Orthorhombic Sc2Pt4SiGe from first principles

Sc2Pt4SiGe was modelled from ScPt2Si (Cmcm) by replacing 50% of the Si by Ge in an ordered pattern.

Method
We optimised the atoms and lattice with plane-wave r2SCAN in our DFT code, keeping the symmetry. For comparison we relaxed it with the hybrid HSE06 (our DFT code) and the machine-learned potential PET-OMAD-S.

Computing times, on virtual CPUs of a shared AMD EPYC server
Method | k-points | One run
r2SCAN (our DFT code) | 10×10×5 | 2 min on 1 CPU
rSCAN (VASP) | 10×10×5 | not given
MS1 (VASP) | 10×10×5 | not given
HSE06 (our DFT code) | 8×8×4 | 74 s on 6 CPUs
PET-OMAD-S | n/a | under 1 s on 1 CPU
One run is the wall time to compute the 8-atom cell from scratch, at fixed geometry with those k-points, plus any analysis of its bands, orbitals and charges, which differs between methods.

HSE06 tends to make a metal's bands too wide and its moments too large, so a GGA is often nearer to measurement. The density of states is a broadened average over interpolated bands, and can be 20% or more from the value at the Fermi level itself.

Properties
Property | Method and value
Formation energy (eV/atom) | r2SCAN gives −1.135, HSE06 gives −1.245, PET-OMAD-S gives −1.101
Volume per atom (Å³) | r2SCAN gives 16.24, HSE06 gives 16.16, PET-OMAD-S gives 15.95
Bulk modulus (GPa) | r2SCAN gives 181, HSE06 gives 183, PET-OMAD-S gives 174
Density of states within 0.4 eV of E_F (states/eV per atom) | r2SCAN gives 0.28, HSE06 gives 0.20
Shear modulus (GPa) | r2SCAN gives 71, HSE06 gives 76, PET-OMAD-S gives 72

It has no band gap in r2SCAN. It has none in HSE06 either.

Stability
At 0 K, PBEsol in our DFT code finds no imaginary vibration at the zone centre. Its r2SCAN energy of mixing from ScPt2Si and ScPt2Ge in the Cmcm structure is +4 meV/atom.

Structure
data_Sc2Pt4SiGe
_symmetry_space_group_name_H-M 'Amm2'
_symmetry_Int_Tables_number 38
_cell_length_a 7.052
_cell_length_b 3.689
_cell_length_c 9.987
_cell_angle_alpha 90
_cell_angle_beta 90
_cell_angle_gamma 90
loop_
_atom_site_label
_atom_site_fract_x
_atom_site_fract_y
_atom_site_fract_z
Ge1 0.5 0 0.7639
Si1 0 0 0.2344
Sc1 0.5 0 0.044
Sc2 0 0 0.954
Pt1 0.2922 0 0.3651
Pt2 0.1964 0 0.6368